Relaxed structures: LiSbO3

Films of LiSbO3 with (11-20) faces were cut to different thicknesses. Each has the bulk's composition, and bare surfaces. The in-plane lattice was held at the bulk's, and all atoms relaxed.

LiSbO3 (R-3), relaxed in r2SCAN+D3(BJ):
{"group": "R-3", "cell": {"a": 5.192, "c": 14.235}, "sites": [["Li", "6c", 0, 0, 0.1319], ["O", "18f", 0.0147, 0.3716, 0.9228], ["Sb", "6c", 0, 0, 0.3423]]}

The (11-20) surface of LiSbO3 (R-3), 5.2 Å film, relaxed in r2SCAN:
20
Lattice="7.7055 -0.0015 0 -0.6564 5.6382 0 0 0 17.6285" pbc="T T F"
O 5.269 3.007 6.517
Li 3.343 3.631 6.649
O 2.541 5.361 6.656
O 0.18 0.015 6.936
Li 4.649 1.096 7.128
Sb 6.27 4.091 7.652
Sb 1.904 0.093 7.95
O 2.577 2.026 8.045
O 0.455 3.727 8.218
O 4.858 5.317 8.297
O 5.716 3.139 9.331
O 2.413 4.73 9.411
O 0.948 0.792 9.583
Sb 1.62 2.726 9.678
Sb 4.304 4.365 9.977
Li 6.581 1.721 10.5
O 3.344 2.803 10.693
O 0.327 3.096 10.973
Li -0.475 4.826 10.98
O 5.305 5.449 11.111

The (11-20) surface of LiSbO3 (R-3), 5.2 Å film, relaxed in PBEsol:
20
Lattice="7.7234 0.0004 0 -0.6565 5.6505 0 0 0 17.6285" pbc="T T F"
O 5.269 3.009 6.515
O 2.55 5.391 6.647
Li 3.358 3.665 6.687
O 0.168 0.019 6.913
Li 4.641 1.119 7.145
Sb 6.281 4.101 7.646
Sb 1.899 0.094 7.943
O 2.592 2.036 8.043
O 0.464 3.738 8.204
O 4.856 5.33 8.288
O 5.744 3.146 9.341
O 2.413 4.738 9.424
O 0.942 0.79 9.585
Sb 1.634 2.732 9.686
Sb 4.319 4.375 9.983
Li 6.616 1.707 10.484
O 3.366 2.806 10.715
Li -0.482 4.811 10.942
O 0.327 3.085 10.982
O 5.331 5.467 11.113

The (11-20) surface of LiSbO3 (R-3), 5.2 Å film, relaxed in r2SCAN+D3(BJ):
20
Lattice="7.6459 0.0376 0 -0.6228 5.5784 0 0 0 17.6285" pbc="T T F"
O 5.23 3.024 6.491
Li 3.317 3.581 6.61
O 2.564 5.31 6.653
O 0.173 0.034 6.91
Li 4.61 1.138 7.181
Sb 6.229 4.095 7.636
Sb 1.886 0.099 7.938
O 2.588 2.014 8.056
O 0.467 3.692 8.214
O 4.871 5.335 8.346
O 5.664 3.089 9.283
O 2.422 4.694 9.415
O 0.923 0.794 9.572
Sb 1.625 2.709 9.69
Sb 4.306 4.329 9.993
Li 6.547 1.708 10.447
O 3.339 2.774 10.718
O 0.325 3.076 10.976
Li -0.428 4.805 11.018
O 5.305 5.4 11.138

The (11-20) surface of LiSbO3 (R-3), 7.8 Å film, relaxed in r2SCAN:
30
Lattice="7.7055 -0.0015 0 -0.6564 5.6382 0 0 0 20.2404" pbc="T T F"
O 4.955 3.241 6.487
O 3.04 0.302 6.565
O 0.106 4.312 6.85
Li 3.118 4.135 6.985
Li 4.36 1.559 7.284
Sb 1.431 0.434 7.499
Sb 6.002 4.333 7.573
O 7.144 0.655 7.754
O 1.827 2.277 8.205
O 4.27 4.822 8.506
O 1.218 5.583 9.329
O 6.444 3.601 9.354
O 4.316 2.03 9.467
Li 6.51 1.505 9.717
Sb 2.438 1.74 10.029
Sb 4.611 3.897 10.212
Li 0.539 4.132 10.524
O 2.733 3.607 10.773
O 5.831 0.054 10.912
O 0.605 2.036 10.887
O 2.779 0.815 11.735
O 5.222 3.36 12.036
O -0.095 4.982 12.486
Sb 1.047 1.303 12.667
Sb 5.618 5.203 12.742
Li 2.689 4.078 12.957
Li 3.931 1.501 13.256
O 6.943 1.324 13.39
O 4.009 5.335 13.675
O 2.094 2.395 13.753

The (11-20) surface of LiSbO3 (R-3), 7.8 Å film, relaxed in PBEsol:
30
Lattice="7.7234 0.0004 0 -0.6565 5.6505 0 0 0 20.2404" pbc="T T F"
O 4.958 3.242 6.484
O 3.055 0.28 6.557
O 0.113 4.297 6.84
Li 3.136 4.139 6.987
Li 4.345 1.567 7.299
Sb 1.44 0.415 7.496
Sb 6.018 4.335 7.571
O 7.163 0.654 7.745
O 1.847 2.276 8.184
O 4.281 4.846 8.502
O 1.22 5.583 9.339
O 6.466 3.597 9.361
O 4.334 2.032 9.464
Li 6.54 1.502 9.699
Sb 2.444 1.743 10.026
Sb 4.623 3.908 10.215
Li 0.527 4.149 10.542
O 2.733 3.619 10.777
O 5.847 0.068 10.902
O 0.601 2.054 10.879
O 2.786 0.805 11.738
O 5.22 3.375 12.057
O -0.096 4.997 12.496
Sb 1.048 1.316 12.67
Sb 5.626 5.236 12.745
Li 2.721 4.084 12.941
Li 3.93 1.512 13.254
O 6.954 1.353 13.401
O 4.012 5.371 13.684
O 2.109 2.409 13.756

The (11-20) surface of LiSbO3 (R-3), 7.8 Å film, relaxed in r2SCAN+D3(BJ):
30
Lattice="7.6459 0.0376 0 -0.6228 5.5784 0 0 0 20.2404" pbc="T T F"
O 4.931 3.183 6.516
O 3.03 0.298 6.571
O 0.129 4.263 6.834
Li 3.08 4.03 7.027
Li 4.398 1.486 7.341
Sb 1.417 0.445 7.489
Sb 5.974 4.305 7.571
O 7.071 0.694 7.754
O 1.816 2.286 8.206
O 4.248 4.806 8.509
O 1.228 5.527 9.32
O 6.426 3.594 9.356
O 4.303 2.021 9.467
Li 6.49 1.521 9.729
Sb 2.427 1.731 10.025
Sb 4.596 3.885 10.215
Li 0.533 4.095 10.512
O 2.72 3.595 10.774
O 5.795 0.089 10.92
O 0.597 2.022 10.885
O 2.775 0.81 11.731
O 5.207 3.33 12.035
O -0.048 4.922 12.486
Sb 1.049 1.311 12.669
Sb 5.606 5.171 12.752
Li 2.625 4.13 12.9
Li 3.943 1.586 13.214
O 6.895 1.353 13.406
O 2.092 2.433 13.725
O 3.993 5.318 13.669

The (11-20) surface of LiSbO3 (R-3), 10.4 Å film, relaxed in r2SCAN:
40
Lattice="7.7055 -0.0015 0 -0.6564 5.6382 0 0 0 22.8523" pbc="T T F"
O 5.043 3.2 6.444
O 3.111 0.349 6.579
Li 3.219 4.171 6.889
O 0.247 4.267 6.871
Li 4.492 1.504 7.345
Sb 1.502 0.424 7.517
Sb 6.11 4.291 7.509
O 7.21 0.605 7.649
O 1.784 2.247 8.296
O 4.353 4.795 8.447
O 6.491 3.553 9.294
O 1.303 5.535 9.35
O 4.313 1.936 9.442
Li 6.493 1.498 10.135
Sb 2.443 1.688 10.089
Sb 4.638 3.818 10.113
Li 0.518 4.034 10.344
O 2.779 3.579 10.735
O 0.636 1.912 10.974
O 5.137 5.47 11.092
O 5.436 2.985 11.76
O 2.889 0.906 11.878
O 0.089 4.877 12.118
Li 2.35 4.423 12.508
Li 4.737 1.319 12.717
Sb 5.936 4.637 12.739
Sb 1.082 1.13 12.763
O 6.917 0.88 13.411
O 1.565 2.922 13.503
O 4.083 4.902 13.559
O 6.221 3.66 14.405
O 1.741 0.572 14.556
O 4.02 2.212 15.204
Sb 2.022 2.395 15.335
Sb 4.464 4.165 15.343
Li 6.739 1.313 15.508
O 2.621 4.189 15.981
Li -0.351 4.285 15.963
O 0.414 2.47 16.274
O 5.531 5.255 16.408

The (11-20) surface of LiSbO3 (R-3), 10.4 Å film, relaxed in PBEsol:
40
Lattice="7.7234 0.0004 0 -0.6565 5.6505 0 0 0 22.8523" pbc="T T F"
O 5.048 3.216 6.431
O 3.128 0.342 6.56
Li 3.25 4.198 6.876
O 0.265 4.255 6.862
Li 4.48 1.527 7.346
Sb 1.516 0.412 7.508
Sb 6.133 4.301 7.499
O 7.233 0.612 7.616
O 1.798 2.25 8.279
O 4.369 4.829 8.438
O 6.514 3.557 9.294
O 4.333 1.938 9.435
O 1.313 5.534 9.351
Sb 2.45 1.689 10.085
Sb 4.649 3.833 10.107
Li 6.503 1.513 10.156
Li 0.511 4.044 10.346
O 2.781 3.592 10.731
O 0.633 1.925 10.97
O 5.142 5.493 11.098
O 5.458 2.983 11.754
O 2.901 0.9 11.883
O 0.096 4.884 12.121
Li 2.365 4.432 12.506
Li 4.754 1.313 12.696
Sb 5.951 4.643 12.746
Sb 1.083 1.136 12.768
O 6.923 0.888 13.417
O 1.564 2.942 13.501
O 4.087 4.919 13.559
O 6.232 3.648 14.414
O 1.735 0.575 14.573
O 4.024 2.214 15.236
Sb 2.018 2.413 15.344
Sb 4.468 4.176 15.353
Li 6.776 1.298 15.507
O 2.612 4.221 15.99
Li -0.373 4.278 15.977
O 0.405 2.483 16.293
O 5.553 5.261 16.422

The (11-20) surface of LiSbO3 (R-3), 10.4 Å film, relaxed in r2SCAN+D3(BJ):
40
Lattice="7.6459 0.0376 0 -0.6228 5.5784 0 0 0 22.8523" pbc="T T F"
O 5.009 3.171 6.466
O 3.087 0.377 6.578
Li 3.177 4.104 6.917
O 0.265 4.237 6.857
Li 4.512 1.461 7.389
Sb 1.477 0.456 7.509
Sb 6.075 4.282 7.507
O 7.126 0.664 7.644
O 1.763 2.271 8.308
O 4.318 4.796 8.448
O 6.463 3.567 9.297
O 1.312 5.489 9.336
O 4.295 1.941 9.441
Sb 2.43 1.686 10.089
Sb 4.612 3.823 10.113
Li 6.442 1.543 10.179
Li 0.54 4.001 10.335
O 2.763 3.572 10.746
O 0.629 1.907 10.982
O 5.114 5.459 11.108
O 5.421 2.965 11.744
O 2.882 0.901 11.87
O 0.126 4.814 12.106
Li 2.349 4.386 12.518
Li 4.716 1.303 12.674
Sb 5.923 4.601 12.74
Sb 1.082 1.122 12.763
O 6.863 0.904 13.411
O 1.577 2.897 13.516
O 4.072 4.857 13.556
O 6.216 3.628 14.404
O 1.749 0.537 14.544
O 4.032 2.182 15.208
Sb 2.035 2.352 15.343
Sb 4.46 4.142 15.345
Li 6.646 1.385 15.463
Li -0.288 4.283 15.935
O 2.624 4.149 15.996
O 0.425 2.431 16.274
O 5.526 5.253 16.387
